Relaxed structures: GeO

In GeO, every O atom was replaced by S or Se. Each began in the structure of GeO, and the atoms and the lattice relaxed within its symmetry.

GeO (P213), relaxed in PBEsol (our DFT code):
{"group": "P2_13", "cell": {"a": 4.833}, "sites": [["Ge", "4a", 0.2399, 0.7399, 0.7601], ["O", "4a", 0.1325, 0.3675, 0.6325]]}

GeO (P213), relaxed in LDA (Quantum ESPRESSO):
{"group": "P2_13", "cell": {"a": 4.767}, "sites": [["Ge", "4a", 0.242, 0.742, 0.758], ["O", "4a", 0.1331, 0.3669, 0.6331]]}

GeO (P213), relaxed in SCAN+rVV10 (VASP):
{"group": "P2_13", "cell": {"a": 4.841}, "sites": [["Ge", "4a", 0.2381, 0.7381, 0.7619], ["O", "4a", 0.131, 0.369, 0.631]]}

GeO (P213), relaxed in LC-ωPBE (our DFT code):
{"group": "P2_13", "cell": {"a": 4.81}, "sites": [["Ge", "4a", 0.2364, 0.7364, 0.7636], ["O", "4a", 0.1313, 0.3687, 0.6313]]}

GeS (P213), relaxed in PBEsol (our DFT code):
{"group": "P2_13", "cell": {"a": 5.346}, "sites": [["Ge", "4a", 0.2444, 0.7444, 0.7556], ["S", "4a", 0.2469, 0.2531, 0.7469]]}

GeS (P213), relaxed in HSE06 (our DFT code):
{"group": "P2_13", "cell": {"a": 5.69}, "sites": [["Ge", "4a", 0.235, 0.735, 0.765], ["S", "4a", 0.1773, 0.3227, 0.6773]]}

GeSe (Fm-3m), unstable to distortion according to a learned potential, relaxed in SCAN+rVV10 (VASP) (doubtful: the cell's symmetry or starting geometry may have kept it from a lower structure):
{"group": "Fm-3m", "cell": {"a": 5.596}, "sites": [["Ge", "4a", 0, 0, 0], ["Se", "4b", 0, 0, 0.5]]}

GeSe (Fm-3m), unstable to distortion according to a learned potential, relaxed in HSE06 (our DFT code) (doubtful: the cell's symmetry or starting geometry may have kept it from a lower structure):
{"group": "Fm-3m", "cell": {"a": 5.615}, "sites": [["Ge", "4a", 0, 0, 0], ["Se", "4b", 0, 0, 0.5]]}

GeSe (Fm-3m), unstable to distortion according to a learned potential, relaxed in LC-ωPBE (our DFT code) (doubtful: the cell's symmetry or starting geometry may have kept it from a lower structure):
{"group": "Fm-3m", "cell": {"a": 5.58}, "sites": [["Ge", "4a", 0, 0, 0], ["Se", "4b", 0, 0, 0.5]]}
